Relaxed structures: BSi2P

In BSi2P, a fraction x of the B atoms was replaced by Ga. Every composition used one cell of 8 atoms with 2 of these sites, and the atoms and the lattice relaxed.

BSi2P (I-42d), relaxed in HSE06 (VASP):
{"group": "I-42d", "cell": {"a": 4.952, "c": 9.84}, "sites": [["B", "4a", 0, 0, 0], ["P", "4b", 0, 0, 0.5], ["Si", "8d", 0.2014, 0.75, 0.125]]}

BSi2P (I-42d), relaxed in PBEsol (VASP):
{"group": "I-42d", "cell": {"a": 4.956, "c": 9.841}, "sites": [["B", "4a", 0, 0, 0], ["P", "4b", 0, 0, 0.5], ["Si", "8d", 0.2003, 0.75, 0.125]]}

BSi2P (I-42d), relaxed in PBEsol+D3 (GPAW):
{"group": "I-42d", "cell": {"a": 4.944, "c": 9.818}, "sites": [["B", "4a", 0, 0, 0], ["P", "4b", 0, 0, 0.5], ["Si", "8d", 0.2001, 0.75, 0.125]]}

BSi2P (I-42d), relaxed in r2SCAN+D3(BJ) (GPAW):
{"group": "I-42d", "cell": {"a": 4.951, "c": 9.83}, "sites": [["B", "4a", 0, 0, 0], ["P", "4b", 0, 0, 0.5], ["Si", "8d", 0.2008, 0.75, 0.125]]}

BSi2P (I-42d), relaxed in mBEEF (VASP):
{"group": "I-42d", "cell": {"a": 4.945, "c": 9.828}, "sites": [["B", "4a", 0, 0, 0], ["P", "4b", 0, 0, 0.5], ["Si", "8d", 0.2023, 0.75, 0.125]]}

BSi2P (I-42d), relaxed in M06-SX (VASP):
{"group": "I-42d", "cell": {"a": 4.929, "c": 9.781}, "sites": [["B", "4a", 0, 0, 0], ["P", "4b", 0, 0, 0.5], ["Si", "8d", 0.1987, 0.75, 0.125]]}

BSi2P (I-42d), relaxed in LDA (SIESTA):
{"group": "I-42d", "cell": {"a": 4.947, "c": 9.826}, "sites": [["B", "4a", 0, 0, 0], ["P", "4b", 0, 0, 0.5], ["Si", "8d", 0.2013, 0.75, 0.125]]}

GaBSi4P2 (I-4), relaxed in PBEsol (VASP):
{"group": "I-4", "cell": {"a": 5.177, "c": 10.365}, "sites": [["B", "2a", 0, 0, 0], ["Ga", "2c", 0, 0.5, 0.25], ["P", "2b", 0, 0, 0.5], ["P", "2d", 0, 0.5, 0.75], ["Si", "8g", 0.2218, 0.2291, 0.8849]]}

GaBSi4P2 (I-4), relaxed in PBEsol+D3 (GPAW):
{"group": "I-4", "cell": {"a": 5.174, "c": 10.365}, "sites": [["B", "2a", 0, 0, 0], ["Ga", "2c", 0, 0.5, 0.25], ["P", "2b", 0, 0, 0.5], ["P", "2d", 0, 0.5, 0.75], ["Si", "8g", 0.2201, 0.2306, 0.8856]]}

GaBSi4P2 (I-4), relaxed in r2SCAN+D3(BJ) (GPAW):
{"group": "I-4", "cell": {"a": 5.182, "c": 10.379}, "sites": [["B", "2a", 0, 0, 0], ["Ga", "2c", 0, 0.5, 0.25], ["P", "2b", 0, 0, 0.5], ["P", "2d", 0, 0.5, 0.75], ["Si", "8g", 0.2212, 0.2301, 0.8851]]}

GaBSi4P2 (I-4), relaxed in mBEEF (VASP):
{"group": "I-4", "cell": {"a": 5.17, "c": 10.34}, "sites": [["B", "2a", 0, 0, 0], ["Ga", "2c", 0, 0.5, 0.25], ["P", "2b", 0, 0, 0.5], ["P", "2d", 0, 0.5, 0.75], ["Si", "8g", 0.2229, 0.2301, 0.8846]]}

GaBSi4P2 (I-4), relaxed in M06-SX (VASP):
{"group": "I-4", "cell": {"a": 5.159, "c": 10.335}, "sites": [["B", "2a", 0, 0, 0], ["Ga", "2c", 0, 0.5, 0.25], ["P", "2b", 0, 0, 0.5], ["P", "2d", 0, 0.5, 0.75], ["Si", "8g", 0.2207, 0.2285, 0.8852]]}

GaBSi4P2 (I-4), relaxed in LDA (SIESTA):
{"group": "I-4", "cell": {"a": 5.163, "c": 10.334}, "sites": [["B", "2a", 0, 0, 0], ["Ga", "2c", 0, 0.5, 0.25], ["P", "2b", 0, 0, 0.5], ["P", "2d", 0, 0.5, 0.75], ["Si", "8g", 0.2223, 0.2295, 0.8848]]}

GaSi2P (I-42d), relaxed in HSE06 (VASP):
{"group": "I-42d", "cell": {"a": 5.453, "c": 10.759}, "sites": [["Ga", "4a", 0, 0, 0], ["P", "4b", 0, 0, 0.5], ["Si", "8d", 0.2352, 0.75, 0.625]]}

GaSi2P (I-42d), relaxed in PBEsol (VASP):
{"group": "I-42d", "cell": {"a": 5.442, "c": 10.742}, "sites": [["Ga", "4a", 0, 0, 0], ["P", "4b", 0, 0, 0.5], ["Si", "8d", 0.2371, 0.75, 0.625]]}

GaSi2P (I-42d), relaxed in r2SCAN (VASP):
{"group": "I-42d", "cell": {"a": 5.448, "c": 10.767}, "sites": [["Ga", "4a", 0, 0, 0], ["P", "4b", 0, 0, 0.5], ["Si", "8d", 0.2371, 0.75, 0.625]]}

GaSi2P (I-42d), relaxed in r2SCAN+D3(BJ) (GPAW):
{"group": "I-42d", "cell": {"a": 5.452, "c": 10.761}, "sites": [["Ga", "4a", 0, 0, 0], ["P", "4b", 0, 0, 0.5], ["Si", "8d", 0.2356, 0.75, 0.625]]}

GaSi2P (I-42d), relaxed in LDA (SIESTA):
{"group": "I-42d", "cell": {"a": 5.418, "c": 10.706}, "sites": [["Ga", "4a", 0, 0, 0], ["P", "4b", 0, 0, 0.5], ["Si", "8d", 0.2376, 0.75, 0.625]]}
